Relaxed structures: MoN

Biaxial strain was applied to MoN in the (0001) plane. Positive strain is tensile. The atoms and the rest of the lattice relaxed, so that the only stress is the imposed one.

MoN (P63/mmc), -1.6% biaxial strain in the (0001) plane, relaxed in PBEsol:
{"group": "P6_3/mmc", "cell": {"a": 2.787, "c": 11.401}, "sites": [["Mo", "2a", 0, 0, 0], ["Mo", "2b", 0, 0, 0.25], ["N", "4f", "1/3", "2/3", 0.129]]}
